Relaxed structures: Cd5HgS3Te3

In Cd5HgS3Te3, a fraction x of the Te atoms was replaced by Se. Every composition used one cell of 12 atoms with 3 of these sites, and the atoms and the lattice relaxed.

Cd5HgS3Te3 (Cm), relaxed in r2SCAN (VASP):
{"group": "Cm", "cell": {"a": 16.307, "b": 4.417, "c": 10.444, "beta": 105.75}, "sites": [["Cd", "2a", 0.1166, 0, 0.2382], ["Cd", "2a", 0.2313, 0.5, 0.9304], ["Cd", "2a", 0.2773, 0.5, 0.5548], ["Cd", "2a", 0.3889, 0, 0.3088], ["Cd", "2a", 0.4312, 0, 0.88], ["Hg", "2a", 0.0577, 0, 0.5873], ["S", "2a", 0.1893, 0, 0.4893], ["S", "2a", 0.3469, 0.5, 0.808], ["S", "2a", 0.3988, 0.5, 0.4382], ["Te", "2a", 0.0096, 0.5, 0.1597], ["Te", "2a", 0.0662, 0.5, 0.754], ["Te", "2a", 0.2402, 0, 0.0973]]}

Cd5HgS3Te2Se (Cm), relaxed in PBEsol (VASP):
{"group": "Cm", "cell": {"a": 15.954, "b": 4.324, "c": 10.245, "beta": 105.56}, "sites": [["Cd", "2a", 0.1229, 0, 0.2295], ["Cd", "2a", 0.23, 0.5, 0.9473], ["Cd", "2a", 0.2766, 0.5, 0.5575], ["Cd", "2a", 0.3863, 0, 0.3016], ["Cd", "2a", 0.4289, 0, 0.8786], ["Hg", "2a", 0.0573, 0, 0.5846], ["S", "2a", 0.1889, 0, 0.4847], ["S", "2a", 0.3424, 0.5, 0.8126], ["S", "2a", 0.3978, 0.5, 0.4356], ["Se", "2a", 0.2436, 0, 0.0989], ["Te", "2a", 0.0119, 0.5, 0.1571], ["Te", "2a", 0.0674, 0.5, 0.758]]}

Cd5HgS3TeSe2 (Cm), relaxed in PBEsol (VASP):
{"group": "Cm", "cell": {"a": 15.776, "b": 4.277, "c": 10.16, "beta": 105.61}, "sites": [["Cd", "2a", 0.1068, 0, 0.236], ["Cd", "2a", 0.2283, 0.5, 0.9224], ["Cd", "2a", 0.2776, 0.5, 0.5527], ["Cd", "2a", 0.3922, 0, 0.2981], ["Cd", "2a", 0.4408, 0, 0.8869], ["Hg", "2a", 0.0565, 0, 0.6028], ["S", "2a", 0.1848, 0, 0.4901], ["S", "2a", 0.3518, 0.5, 0.8093], ["S", "2a", 0.4024, 0.5, 0.4362], ["Se", "2a", 0.0096, 0.5, 0.1567], ["Se", "2a", 0.0678, 0.5, 0.7588], ["Te", "2a", 0.2353, 0, 0.0959]]}

Cd5HgS3Se3 (Cm), relaxed in r2SCAN (VASP):
{"group": "Cm", "cell": {"a": 15.728, "b": 4.262, "c": 10.125, "beta": 105.34}, "sites": [["Cd", "2a", 0.1133, 0, 0.2277], ["Cd", "2a", 0.2259, 0.5, 0.9393], ["Cd", "2a", 0.2775, 0.5, 0.5564], ["Cd", "2a", 0.3895, 0, 0.2902], ["Cd", "2a", 0.4386, 0, 0.8857], ["Hg", "2a", 0.0563, 0, 0.5998], ["S", "2a", 0.1851, 0, 0.4859], ["S", "2a", 0.3473, 0.5, 0.8148], ["S", "2a", 0.4008, 0.5, 0.4327], ["Se", "2a", 0.0125, 0.5, 0.1547], ["Se", "2a", 0.0686, 0.5, 0.7615], ["Se", "2a", 0.2386, 0, 0.0974]]}

Cd5HgS3Se3 (Cm), relaxed in PBEsol (VASP):
{"group": "Cm", "cell": {"a": 15.598, "b": 4.226, "c": 10.047, "beta": 105.36}, "sites": [["Cd", "2a", 0.1133, 0, 0.2279], ["Cd", "2a", 0.2262, 0.5, 0.9393], ["Cd", "2a", 0.2775, 0.5, 0.5559], ["Cd", "2a", 0.3895, 0, 0.2905], ["Cd", "2a", 0.4385, 0, 0.8854], ["Hg", "2a", 0.0563, 0, 0.6], ["S", "2a", 0.1849, 0, 0.4859], ["S", "2a", 0.3472, 0.5, 0.8143], ["S", "2a", 0.401, 0.5, 0.433], ["Se", "2a", 0.0123, 0.5, 0.1545], ["Se", "2a", 0.0687, 0.5, 0.7618], ["Se", "2a", 0.2386, 0, 0.0975]]}
